Relaxed structures: MoO2

Films of MoO2 with (001) faces were cut to different thicknesses. Each has the bulk's composition, and bare surfaces. The in-plane lattice was held at the bulk's, and all atoms relaxed.

MoO2 (Fd-3m), relaxed in BLYP (SIESTA):
{"group": "Fd-3m", "origin": 2, "cell": {"a": 8.709}, "sites": [["Mo", "16d", 0, 0, 0.5], ["O", "32e", 0.0136, 0.0136, 0.7364]]}

The (001) surface of MoO2 (Fd-3m), 4.1 Å film, relaxed in r2SCAN (VASP):
12
Lattice="5.8029 0 0 0 5.8029 0 0 0 15.0397" pbc="T T F"
O 1.558 2.901 6.284
O 4.245 2.901 6.284
O 1.641 0 6.435
O 4.162 0 6.435
Mo 2.901 1.41 6.753
Mo 2.901 4.393 6.753
Mo 1.41 2.901 8.287
Mo 4.393 2.901 8.287
O 0 1.641 8.605
O 0 4.162 8.605
O 2.901 1.558 8.756
O 2.901 4.245 8.756

The (001) surface of MoO2 (Fd-3m), 4.1 Å film, relaxed in PBEsol (Quantum ESPRESSO):
12
Lattice="5.7367 0 0 0 5.7367 0 0 0 15.0397" pbc="T T F"
O 1.516 2.868 6.306
O 4.221 2.868 6.306
O 1.607 0 6.384
O 4.13 0 6.384
Mo 2.868 1.387 6.745
Mo 2.868 4.349 6.745
Mo 1.387 2.868 8.294
Mo 4.349 2.868 8.294
O 2.868 1.516 8.733
O 0 1.607 8.656
O 0 4.13 8.656
O 2.868 4.221 8.733

The (001) surface of MoO2 (Fd-3m), 4.1 Å film, relaxed in BLYP (SIESTA):
12
Lattice="6.157 0 0 0 6.157 0 0 0 15.0397" pbc="T T F"
O 1.74 3.079 6.305
O 4.417 3.079 6.305
O 1.821 0 6.437
O 4.336 0 6.437
Mo 3.079 1.464 6.751
Mo 3.079 4.693 6.751
Mo 1.464 3.079 8.288
Mo 4.693 3.079 8.288
O 0 1.821 8.603
O 0 4.336 8.603
O 3.079 1.74 8.735
O 3.079 4.417 8.735

The (001) surface of MoO2 (Fd-3m), 6.1 Å film, relaxed in r2SCAN (VASP):
18
Lattice="5.8029 0 0 0 5.8029 0 0 0 17.0721" pbc="T T F"
O 1.679 0 6.381
O 4.123 0 6.381
O 1.582 2.901 6.374
O 4.221 2.901 6.374
Mo 2.901 1.432 6.818
Mo 2.901 4.371 6.818
O 0 1.39 8.355
O 0 4.413 8.355
Mo 1.451 2.901 8.536
Mo 4.352 2.901 8.536
O 2.901 1.39 8.717
O 2.901 4.413 8.717
Mo 0 1.432 10.254
Mo 0 4.371 10.254
O 1.222 0 10.691
O 4.581 0 10.691
O 1.319 2.901 10.698
O 4.484 2.901 10.698

The (001) surface of MoO2 (Fd-3m), 6.1 Å film, relaxed in PBEsol (Quantum ESPRESSO):
18
Lattice="5.7367 0 0 0 5.7367 0 0 0 17.0721" pbc="T T F"
O 1.64 0 6.351
O 4.097 0 6.351
O 1.546 2.868 6.394
O 4.191 2.868 6.394
Mo 2.868 1.405 6.816
Mo 2.868 4.332 6.816
O 0 1.363 8.357
O 0 4.374 8.357
Mo 1.434 2.868 8.536
Mo 4.303 2.868 8.536
O 2.868 1.363 8.715
O 2.868 4.374 8.715
Mo 0 1.405 10.256
Mo 0 4.332 10.256
O 1.228 0 10.721
O 4.508 0 10.721
O 1.322 2.868 10.678
O 4.414 2.868 10.678

The (001) surface of MoO2 (Fd-3m), 6.1 Å film, relaxed in BLYP (SIESTA):
18
Lattice="6.157 0 0 0 6.157 0 0 0 17.0721" pbc="T T F"
O 1.859 0 6.436
O 4.298 0 6.436
O 1.772 3.079 6.387
O 4.385 3.079 6.387
Mo 3.079 1.501 6.817
Mo 3.079 4.656 6.817
O 0 1.597 8.319
O 0 4.56 8.319
Mo 1.539 3.079 8.536
Mo 4.618 3.079 8.536
O 3.079 1.597 8.754
O 3.079 4.56 8.754
Mo 0 1.501 10.255
Mo 0 4.656 10.255
O 1.22 0 10.636
O 4.937 0 10.636
O 1.307 3.079 10.685
O 4.85 3.079 10.685

The (001) surface of MoO2 (Fd-3m), 8.1 Å film, relaxed in r2SCAN (VASP):
24
Lattice="5.8029 0 0 0 5.8029 0 0 0 19.1044" pbc="T T F"
O 1.62 0 6.021
O 4.183 0 6.021
O 1.641 2.901 6.494
O 4.162 2.901 6.494
Mo 2.901 1.287 6.633
Mo 2.901 4.516 6.633
O 2.901 1.509 8.448
O 2.901 4.294 8.448
O 0 1.315 8.502
O 0 4.488 8.502
Mo 1.249 2.901 8.597
Mo 4.553 2.901 8.597
Mo 0 1.652 10.507
Mo 0 4.151 10.507
O 1.586 2.901 10.602
O 4.217 2.901 10.602
O 1.392 0 10.657
O 4.41 0 10.657
Mo 1.614 0 12.472
Mo 4.189 0 12.472
O 0 1.26 12.61
O 0 4.543 12.61
O 2.901 1.282 13.083
O 2.901 4.521 13.083

The (001) surface of MoO2 (Fd-3m), 8.1 Å film, relaxed in PBEsol (Quantum ESPRESSO):
24
Lattice="5.7367 0 0 0 5.7367 0 0 0 19.1044" pbc="T T F"
O 1.58 0 6.048
O 4.157 0 6.048
O 1.597 2.868 6.508
O 4.14 2.868 6.508
Mo 2.868 1.275 6.646
Mo 2.868 4.462 6.646
O 0 1.291 8.53
O 2.868 1.487 8.477
O 2.868 4.25 8.477
O 0 4.445 8.53
Mo 1.249 2.868 8.576
Mo 4.488 2.868 8.576
Mo 0 1.62 10.528
Mo 0 4.117 10.528
O 1.382 0 10.628
O 4.355 0 10.628
O 1.577 2.868 10.575
O 4.16 2.868 10.575
Mo 1.594 0 12.458
Mo 4.143 0 12.458
O 0 1.271 12.596
O 0 4.465 12.596
O 2.868 1.289 13.056
O 2.868 4.448 13.056

The (001) surface of MoO2 (Fd-3m), 8.1 Å film, relaxed in BLYP (SIESTA):
24
Lattice="6.157 0 0 0 6.157 0 0 0 19.1044" pbc="T T F"
O 1.788 0 6.117
O 4.369 0 6.117
O 1.798 3.079 6.528
O 4.359 3.079 6.528
Mo 3.079 1.359 6.653
Mo 3.079 4.798 6.653
O 0 1.492 8.499
O 3.079 1.719 8.485
Mo 1.303 3.079 8.541
Mo 4.854 3.079 8.541
O 3.079 4.438 8.485
O 0 4.665 8.499
O 1.36 0 10.619
O 4.797 0 10.619
Mo 0 1.775 10.564
O 1.587 3.079 10.605
O 4.57 3.079 10.605
Mo 0 4.382 10.564
Mo 1.719 0 12.452
Mo 4.438 0 12.452
O 0 1.28 12.577
O 0 4.877 12.577
O 3.079 1.29 12.988
O 3.079 4.867 12.988
